Relaxed structures: ErPdCu4

In ErPdCu4, one Pd atom in 4 was replaced by Zn or Pt. All runs used one cell of 24 atoms, in which the atoms and the lattice relaxed.

ErPdCu4 (F-43m), spin-polarized, relaxed in r2SCAN:
{"group": "F-43m", "cell": {"a": 6.992}, "sites": [["Cu", "16e", 0.1241, 0.1241, 0.6241], ["Er", "4a", 0, 0, 0], ["Pd", "4c", 0.25, 0.25, 0.25]]}

Zn substituting for Pd in ErPdCu4 (F-43m), 1 in 4, spin-polarized, relaxed in PBEsol:
{"group": "P-43m", "cell": {"a": 6.956}, "sites": [["Cu", "4e", 0.3742, 0.3742, 0.3742], ["Cu", "12i", 0.1256, 0.1256, 0.3734], ["Er", "4e", 0.2511, 0.2511, 0.7489], ["Pd", "3c", 0, 0.5, 0.5], ["Zn", "1a", 0, 0, 0]]}

Zn substituting for Pd in ErPdCu4 (F-43m), 1 in 4, spin-polarized, relaxed in r2SCAN:
{"group": "P-43m", "cell": {"a": 6.982}, "sites": [["Cu", "4e", 0.3742, 0.3742, 0.3742], ["Cu", "12i", 0.1254, 0.1254, 0.3728], ["Er", "4e", 0.2513, 0.2513, 0.7487], ["Pd", "3c", 0, 0.5, 0.5], ["Zn", "1a", 0, 0, 0]]}

Pt substituting for Pd in ErPdCu4 (F-43m), 1 in 4, spin-polarized, relaxed in PBEsol:
{"group": "P-43m", "cell": {"a": 6.95}, "sites": [["Cu", "4e", 0.3742, 0.3742, 0.3742], ["Cu", "12i", 0.1259, 0.1259, 0.3743], ["Er", "4e", 0.2485, 0.2485, 0.7515], ["Pd", "3c", 0, 0.5, 0.5], ["Pt", "1a", 0, 0, 0]]}

Pt substituting for Pd in ErPdCu4 (F-43m), 1 in 4, spin-polarized, relaxed in r2SCAN:
{"group": "P-43m", "cell": {"a": 6.995}, "sites": [["Cu", "4e", 0.374, 0.374, 0.374], ["Cu", "12i", 0.1258, 0.1258, 0.374], ["Er", "4e", 0.2495, 0.2495, 0.7505], ["Pd", "3c", 0, 0.5, 0.5], ["Pt", "1a", 0, 0, 0]]}
